Relaxed structures: BiSb2GaTe6

In BiSb2GaTe6, one Te atom in 18 (site 2 of 6) was replaced by As or Se. All runs used one cell of 30 atoms, in which the atoms and the lattice relaxed.

BiSb2GaTe6 (P1), relaxed in rVV10 (our DFT code) (doubtful: the cell's symmetry or starting geometry may have kept it from a lower structure):
30
Lattice="7.547 -4.3423 0.1452 -2.3218 4.3479 10.2527 -7.5296 -8.6548 -0.1611" pbc="T T T"
Te 0.051 -8.666 0.131
Te 0.045 -4.334 0.136
Te 0.039 -0.002 0.142
Sb -5.004 -8.658 1.71
Sb 2.537 -8.668 1.86
Sb 2.531 -4.336 1.866
Sb -1.217 -10.826 2.216
Sb -1.223 -6.494 2.222
Sb -1.229 -2.162 2.227
Te -6.138 -6.483 3.536
Te 1.403 -6.493 3.687
Te 1.398 -2.161 3.692
Te -2.493 -8.665 3.851
Te -2.499 -4.333 3.857
Te 5.043 -4.343 4.007
Te -7.357 -4.309 6.315
Te 0.184 -4.318 6.465
Te 0.178 0.014 6.47
Te -3.702 -6.491 6.68
Te -3.708 -2.159 6.685
Te 3.833 -2.169 6.835
Ga -5.099 -4.326 7.865
Ga 2.442 -4.336 8.016
Ga 2.436 -0.004 8.021
Bi -1.064 -6.486 8.33
Bi -1.07 -2.153 8.336
Bi -1.076 2.179 8.341
Te -5.853 -6.46 9.989
Te -5.859 -2.128 9.994
Te 1.682 -2.138 10.145

BiSb2GaTe6 (P1), relaxed in r2SCAN+rVV10 (our DFT code) (doubtful: the cell's symmetry or starting geometry may have kept it from a lower structure):
30
Lattice="7.39 -4.2183 0.1492 -2.2742 4.2161 10.3404 -7.3814 -8.4221 -0.1512" pbc="T T T"
Te 0.051 -8.428 0.143
Te 0.049 -4.215 0.143
Te 0.046 -0.002 0.144
Sb -4.915 -8.422 1.683
Sb 2.472 -8.427 1.833
Sb 2.469 -4.213 1.834
Sb -1.202 -10.533 2.192
Sb -1.205 -6.32 2.192
Sb -1.208 -2.107 2.193
Te -6.016 -6.314 3.477
Te 1.371 -6.318 3.627
Te 1.369 -2.105 3.628
Te -2.439 -8.429 3.802
Te -2.441 -4.215 3.803
Te 4.946 -4.22 3.953
Te -7.185 -4.206 6.469
Te 0.202 -4.211 6.619
Te 0.199 0.002 6.62
Te -3.655 -6.32 6.857
Te -3.658 -2.107 6.858
Te 3.729 -2.111 7.008
Ga -5.02 -4.212 8.029
Ga 2.367 -4.217 8.179
Ga 2.364 -0.004 8.18
Bi -1.051 -6.318 8.446
Bi -1.053 -2.105 8.446
Bi -1.056 2.109 8.447
Te -5.735 -6.309 10.064
Te -5.737 -2.096 10.065
Te 1.65 -2.1 10.215

BiSb2GaTe6 (P1), relaxed in LDA (CP2K) (doubtful: the cell's symmetry or starting geometry may have kept it from a lower structure):
30
Lattice="7.3278 -4.1939 0.1491 -2.2758 4.14 9.8643 -7.3448 -8.415 -0.0731" pbc="T T T"
Te -0.013 -4.207 0.135
Te -0.008 -0.004 0.11
Te -0.019 -8.41 0.161
Sb -4.88 -8.41 1.738
Sb 2.459 -4.198 1.836
Sb 2.453 -8.401 1.862
Sb -1.214 -6.317 2.149
Sb -1.209 -2.114 2.124
Sb -1.22 -10.52 2.175
Te -6 -6.336 3.517
Te 1.334 -6.327 3.641
Te 1.34 -2.124 3.616
Te -2.481 -8.403 3.796
Te -2.475 -4.2 3.771
Te 4.858 -4.191 3.895
Te -7.141 -4.281 6.121
Te 0.192 -4.272 6.244
Te 0.198 -0.069 6.219
Te -3.647 -2.115 6.445
Te -3.653 -6.318 6.47
Te 3.686 -2.106 6.568
Ga -4.952 -4.212 7.703
Ga 2.382 -4.203 7.827
Ga 2.387 0 7.801
Bi -1.075 -2.16 8.026
Bi -1.069 2.043 8.001
Bi -1.08 -6.363 8.052
Te -5.741 -6.443 9.701
Te -5.736 -2.24 9.676
Te 1.598 -2.231 9.8

As substituting for Te (site 2 of 6) in BiSb2GaTe6 (P1), 1 in 18, relaxed in rVV10 (our DFT code) (doubtful: the cells may differ in a second way, such as a distortion that only some of them made, so their differences needn't come from the stated change):
30
Lattice="7.5016 -4.2717 0.2738 -2.2737 4.0387 10.1319 -7.6123 -8.7333 0.0857" pbc="T T T"
Te 0.022 -0.057 0.168
Te 0.022 -4.359 0.304
Te -0.036 -8.691 0.426
Sb -5.084 -8.798 1.953
Sb 2.487 -4.33 2.034
Sb 2.444 -8.703 2.104
Sb -1.227 -2.225 2.385
Sb -1.256 -10.919 2.515
Sb -1.264 -6.576 2.495
Te -6.197 -6.739 3.771
Te 1.344 -6.651 3.94
Te 1.352 -2.262 3.866
Te -2.553 -4.356 4.009
Te -2.598 -8.698 4.096
Te 5.033 -4.282 4.175
Te -7.423 -4.698 6.405
As 0.103 -0.278 6.491
Te 0.107 -4.652 6.599
Te -3.702 -2.154 6.762
Te -3.774 -6.526 6.911
Te 3.814 -2.105 6.904
Ga 2.266 0.086 7.723
Ga -5.123 -4.285 7.806
Ga 2.409 -4.211 7.963
Bi -0.963 1.811 8.195
Bi -0.951 -2.268 8.313
Bi -1.13 -6.788 8.618
Te -5.881 -2.885 10.098
Te 1.696 1.507 10.134
Te 1.661 -2.805 10.258

As substituting for Te (site 2 of 6) in BiSb2GaTe6 (P1), 1 in 18, relaxed in r2SCAN+rVV10 (our DFT code) (doubtful: the cells may differ in a second way, such as a distortion that only some of them made, so their differences needn't come from the stated change):
30
Lattice="7.3181 -4.1561 0.287 -2.1968 3.9423 10.2379 -7.4387 -8.5206 0.0661" pbc="T T T"
Te 0.019 -0.054 0.193
Te 0.012 -4.247 0.314
Te -0.043 -8.47 0.443
Sb -4.966 -8.587 1.907
Sb 2.431 -4.238 1.979
Sb 2.376 -8.496 2.075
Sb -1.198 -2.169 2.368
Sb -1.243 -10.65 2.489
Sb -1.238 -6.413 2.488
Te -6.057 -6.586 3.699
Te 1.336 -2.238 3.79
Te 1.31 -6.502 3.887
Te -2.49 -4.242 3.974
Te -2.548 -8.476 4.053
Te 4.903 -4.159 4.142
Te -7.239 -4.581 6.534
Te 0.113 -4.532 6.745
As 0.136 -0.268 6.689
Te -3.604 -2.067 6.909
Te -3.686 -6.328 7.07
Te 3.727 -2.01 7.066
Ga -5.009 -4.143 7.899
Ga 2.234 0.114 7.885
Ga 2.349 -4.077 8.07
Bi -0.918 1.764 8.324
Bi -0.898 -2.208 8.456
Bi -1.087 -6.613 8.755
Te -5.715 -2.827 10.165
Te 1.682 1.476 10.239
Te 1.651 -2.749 10.337

As substituting for Te (site 2 of 6) in BiSb2GaTe6 (P1), 1 in 18, relaxed in LDA (CP2K) (doubtful: the cells may differ in a second way, such as a distortion that only some of them made, so their differences needn't come from the stated change):
30
Lattice="7.308 -4.1745 0.2386 -2.243 3.9574 9.7586 -7.3659 -8.447 0.0707" pbc="T T T"
Te 0.01 -0.074 0.132
Te -0.024 -8.421 0.348
Te 0.003 -4.229 0.264
Sb -4.898 -8.517 1.891
Sb 2.426 -8.455 2.029
Sb 2.45 -4.206 1.99
Sb -1.189 -2.143 2.229
Sb -1.185 -10.58 2.324
Sb -1.206 -6.369 2.316
Te -6.015 -6.491 3.66
Te 1.323 -6.42 3.813
Te 1.3 -2.148 3.774
Te -2.495 -8.447 3.935
Te -2.484 -4.222 3.859
Te 4.889 -4.171 4.007
Te -7.168 -4.498 6.139
As 0.109 -0.243 6.188
Te 0.149 -4.476 6.314
Te -3.614 -2.112 6.467
Te -3.662 -6.354 6.574
Te 3.674 -2.094 6.611
Ga 2.199 0.044 7.468
Ga -4.939 -4.191 7.596
Ga 2.37 -4.158 7.762
Bi -0.965 1.777 7.851
Bi -0.942 -2.166 7.955
Bi -1.092 -6.559 8.228
Te -5.733 -2.643 9.724
Te 1.628 1.561 9.731
Te 1.589 -2.595 9.887

Se substituting for Te (site 2 of 6) in BiSb2GaTe6 (P1), 1 in 18, relaxed in rVV10 (our DFT code) (doubtful: the cells may differ in a second way, such as a distortion that only some of them made, so their differences needn't come from the stated change):
30
Lattice="7.6072 -4.479 0.0915 -2.354 4.5888 10.3883 -7.3953 -8.5873 -0.3393" pbc="T T T"
Te 0.194 -8.687 -0.031
Te 0.126 -4.337 0.099
Te 0.054 -0.025 0.116
Sb -4.864 -8.596 1.511
Sb 2.657 -8.728 1.716
Sb 2.61 -4.35 1.819
Sb -1.022 -10.844 2.107
Sb -1.091 -6.48 2.165
Sb -1.156 -2.116 2.286
Te -6.049 -6.306 3.442
Te 1.498 -6.407 3.618
Te -2.361 -8.71 3.694
Te 1.428 -2.013 3.716
Te -2.431 -4.352 3.786
Te 5.149 -4.461 4.01
Te -7.318 -4.008 6.241
Te 0.22 -4.101 6.422
Te -3.606 -6.584 6.598
Te -3.632 -2.202 6.69
Se 0.202 0.227 6.719
Te 3.877 -2.322 6.885
Ga -5.014 -4.428 7.607
Ga 2.518 -4.558 7.782
Ga 2.38 -0.187 7.872
Bi -0.926 -6.332 8.312
Bi -0.948 -1.932 8.403
Bi -1.023 2.349 8.481
Te -5.723 -5.84 9.911
Te -5.814 -1.481 9.988
Te 1.736 -1.593 10.191

Se substituting for Te (site 2 of 6) in BiSb2GaTe6 (P1), 1 in 18, relaxed in r2SCAN+rVV10 (our DFT code) (doubtful: the cells may differ in a second way, such as a distortion that only some of them made, so their differences needn't come from the stated change):
30
Lattice="7.4571 -4.3808 0.097 -2.3032 4.4851 10.493 -7.2309 -8.3675 -0.353" pbc="T T T"
Te 0.207 -8.479 -0.02
Te 0.134 -4.232 0.109
Te 0.06 -0.019 0.136
Sb -4.748 -8.369 1.466
Sb 2.621 -8.505 1.666
Sb 2.564 -4.245 1.773
Sb -0.986 -10.58 2.082
Sb -1.057 -6.324 2.15
Sb -1.126 -2.066 2.272
Te -5.912 -6.12 3.364
Te -2.292 -8.504 3.649
Te 1.478 -6.238 3.556
Te -2.366 -4.253 3.742
Te 1.407 -1.955 3.656
Te 5.056 -4.37 3.975
Te -7.153 -3.886 6.381
Te 0.227 -3.983 6.568
Te -3.52 -6.439 6.753
Te -3.559 -2.166 6.846
Se 0.209 0.237 6.892
Te 3.799 -2.287 7.057
Ga -4.914 -4.333 7.709
Ga 2.462 -4.467 7.892
Ga 2.327 -0.201 8.002
Bi -0.882 -6.166 8.441
Bi -0.915 -1.878 8.538
Bi -0.991 2.31 8.626
Te -5.585 -5.662 9.981
Te -5.68 -1.412 10.061
Te 1.71 -1.543 10.28

Se substituting for Te (site 2 of 6) in BiSb2GaTe6 (P1), 1 in 18, relaxed in LDA (CP2K) (doubtful: the cells may differ in a second way, such as a distortion that only some of them made, so their differences needn't come from the stated change):
30
Lattice="7.361 -4.3048 0.0787 -2.2841 4.4215 10.0117 -7.222 -8.3656 -0.2971" pbc="T T T"
Te 0.107 -8.415 -0.04
Te 0.058 -4.202 0.078
Te 0.015 -0.016 0.098
Sb -4.755 -8.362 1.498
Sb 2.544 -8.452 1.682
Sb 2.525 -4.203 1.773
Sb -1.049 -10.517 1.981
Sb -1.097 -6.291 2.045
Sb -1.137 -2.062 2.148
Te -5.908 -6.187 3.377
Te 1.416 -6.244 3.536
Te -2.359 -8.449 3.59
Te 1.369 -1.983 3.62
Te -2.409 -4.224 3.673
Te 4.945 -4.288 3.856
Te -7.101 -3.947 6.016
Te 0.213 -3.999 6.171
Te -3.561 -6.361 6.354
Te -3.561 -2.109 6.422
Se 0.206 0.207 6.451
Te 3.724 -2.189 6.596
Ga -4.875 -4.256 7.454
Ga 2.436 -4.352 7.596
Ga 2.313 -0.116 7.671
Bi -0.957 -6.161 7.991
Bi -0.955 -1.887 8.069
Bi -1.007 2.255 8.14
Te -5.613 -5.825 9.594
Te -5.674 -1.595 9.66
Te 1.651 -1.658 9.839
